Relaxed structures: AuAl2

In AuAl2, one Al atom in 16 was replaced by Fe, As or Hg. All runs used one cell of 24 atoms, in which the atoms and the lattice relaxed.

AuAl2 (Fm-3m), relaxed in r2SCAN-L (VASP):
{"group": "Fm-3m", "cell": {"a": 6.02}, "sites": [["Al", "8c", 0.25, 0.25, 0.25], ["Au", "4a", 0, 0, 0]]}

AuAl2 (Fm-3m), relaxed in HSE06 (our DFT code):
{"group": "Fm-3m", "cell": {"a": 6.018}, "sites": [["Al", "8c", 0.25, 0.25, 0.25], ["Au", "4a", 0, 0, 0]]}

Fe substituting for Al in AuAl2 (Fm-3m), 1 in 16, spin-polarized, relaxed in r2SCAN (our DFT code):
{"group": "F-43m", "cell": {"a": 12.014}, "sites": [["Al", "4b", 0, 0, 0.5], ["Al", "4c", 0.25, 0.25, 0.25], ["Al", "4d", 0.25, 0.25, 0.75], ["Al", "24f", 0, 0, 0.2483], ["Al", "24g", 0, 0.25, 0.25], ["Au", "16e", 0.1248, 0.1248, 0.6248], ["Au", "16e", 0.1253, 0.1253, 0.1253], ["Fe", "4a", 0, 0, 0]]}

Fe substituting for Al in AuAl2 (Fm-3m), 1 in 16, spin-polarized, relaxed in PBEsol (our DFT code):
{"group": "F-43m", "cell": {"a": 11.984}, "sites": [["Al", "4b", 0, 0, 0.5], ["Al", "4c", 0.25, 0.25, 0.25], ["Al", "4d", 0.25, 0.25, 0.75], ["Al", "24f", 0, 0, 0.2464], ["Al", "24g", 0, 0.25, 0.75], ["Au", "16e", 0.1247, 0.1247, 0.6247], ["Au", "16e", 0.1253, 0.1253, 0.1253], ["Fe", "4a", 0, 0, 0]]}

Fe substituting for Al in AuAl2 (Fm-3m), 1 in 16, spin-polarized, relaxed in HSE06 (our DFT code):
{"group": "F-43m", "cell": {"a": 12.033}, "sites": [["Al", "4b", 0, 0, 0.5], ["Al", "4c", 0.25, 0.25, 0.25], ["Al", "4d", 0.25, 0.25, 0.75], ["Al", "24f", 0, 0, 0.249], ["Al", "24g", 0.0001, 0.25, 0.25], ["Au", "16e", 0.1248, 0.1248, 0.6248], ["Au", "16e", 0.1252, 0.1252, 0.1252], ["Fe", "4a", 0, 0, 0]]}

As substituting for Al in AuAl2 (Fm-3m), 1 in 16, relaxed in r2SCAN (our DFT code):
{"group": "F-43m", "cell": {"a": 12.055}, "sites": [["Al", "4b", 0, 0, 0.5], ["Al", "4c", 0.25, 0.25, 0.25], ["Al", "4d", 0.25, 0.25, 0.75], ["Al", "24f", 0, 0, 0.2538], ["Al", "24g", 0.002, 0.25, 0.75], ["As", "4a", 0, 0, 0], ["Au", "16e", 0.1255, 0.1255, 0.6255], ["Au", "16e", 0.1281, 0.1281, 0.1281]]}

As substituting for Al in AuAl2 (Fm-3m), 1 in 16, relaxed in PBEsol (our DFT code):
{"group": "F-43m", "cell": {"a": 12.039}, "sites": [["Al", "4b", 0, 0, 0.5], ["Al", "4c", 0.25, 0.25, 0.25], ["Al", "4d", 0.25, 0.25, 0.75], ["Al", "24f", 0, 0, 0.2534], ["Al", "24g", 0.0018, 0.25, 0.75], ["As", "4a", 0, 0, 0], ["Au", "16e", 0.1255, 0.1255, 0.6255], ["Au", "16e", 0.1279, 0.1279, 0.1279]]}

As substituting for Al in AuAl2 (Fm-3m), 1 in 16, relaxed in r2SCAN-L (VASP):
{"group": "F-43m", "cell": {"a": 12.081}, "sites": [["Al", "4b", 0, 0, 0.5], ["Al", "4c", 0.25, 0.25, 0.25], ["Al", "4d", 0.25, 0.25, 0.75], ["Al", "24f", 0, 0, 0.2541], ["Al", "24g", 0.0023, 0.25, 0.75], ["As", "4a", 0, 0, 0], ["Au", "16e", 0.1256, 0.1256, 0.6256], ["Au", "16e", 0.1286, 0.1286, 0.1286]]}

As substituting for Al in AuAl2 (Fm-3m), 1 in 16, relaxed in HSE06 (our DFT code):
{"group": "F-43m", "cell": {"a": 12.063}, "sites": [["Al", "4b", 0, 0, 0.5], ["Al", "4c", 0.25, 0.25, 0.25], ["Al", "4d", 0.25, 0.25, 0.75], ["Al", "24f", 0, 0, 0.2539], ["Al", "24g", 0.0019, 0.25, 0.75], ["As", "4a", 0, 0, 0], ["Au", "16e", 0.1256, 0.1256, 0.6256], ["Au", "16e", 0.1277, 0.1277, 0.1277]]}

Hg substituting for Al in AuAl2 (Fm-3m), 1 in 16, relaxed in r2SCAN (our DFT code):
{"group": "F-43m", "cell": {"a": 12.099}, "sites": [["Al", "4b", 0, 0, 0.5], ["Al", "4c", 0.25, 0.25, 0.25], ["Al", "4d", 0.25, 0.25, 0.75], ["Al", "24f", 0, 0, 0.2507], ["Al", "24g", 0.0019, 0.25, 0.75], ["Au", "16e", 0.1252, 0.1252, 0.6252], ["Au", "16e", 0.1309, 0.1309, 0.1309], ["Hg", "4a", 0, 0, 0]]}

Hg substituting for Al in AuAl2 (Fm-3m), 1 in 16, relaxed in PBEsol (our DFT code):
{"group": "F-43m", "cell": {"a": 12.079}, "sites": [["Al", "4b", 0, 0, 0.5], ["Al", "4c", 0.25, 0.25, 0.25], ["Al", "4d", 0.25, 0.25, 0.75], ["Al", "24f", 0, 0, 0.2498], ["Al", "24g", 0.0018, 0.25, 0.75], ["Au", "16e", 0.1251, 0.1251, 0.6251], ["Au", "16e", 0.1308, 0.1308, 0.1308], ["Hg", "4a", 0, 0, 0]]}

Hg substituting for Al in AuAl2 (Fm-3m), 1 in 16, relaxed in r2SCAN-L (VASP):
{"group": "F-43m", "cell": {"a": 12.129}, "sites": [["Al", "4b", 0, 0, 0.5], ["Al", "4c", 0.25, 0.25, 0.25], ["Al", "4d", 0.25, 0.25, 0.75], ["Al", "24f", 0, 0, 0.2514], ["Al", "24g", 0.0024, 0.25, 0.75], ["Au", "16e", 0.1252, 0.1252, 0.6252], ["Au", "16e", 0.1313, 0.1313, 0.1313], ["Hg", "4a", 0, 0, 0]]}

Hg substituting for Al in AuAl2 (Fm-3m), 1 in 16, relaxed in HSE06 (our DFT code):
{"group": "F-43m", "cell": {"a": 12.111}, "sites": [["Al", "4b", 0, 0, 0.5], ["Al", "4c", 0.25, 0.25, 0.25], ["Al", "4d", 0.25, 0.25, 0.75], ["Al", "24f", 0, 0, 0.2507], ["Al", "24g", 0.002, 0.25, 0.75], ["Au", "16e", 0.1252, 0.1252, 0.6252], ["Au", "16e", 0.1308, 0.1308, 0.1308], ["Hg", "4a", 0, 0, 0]]}
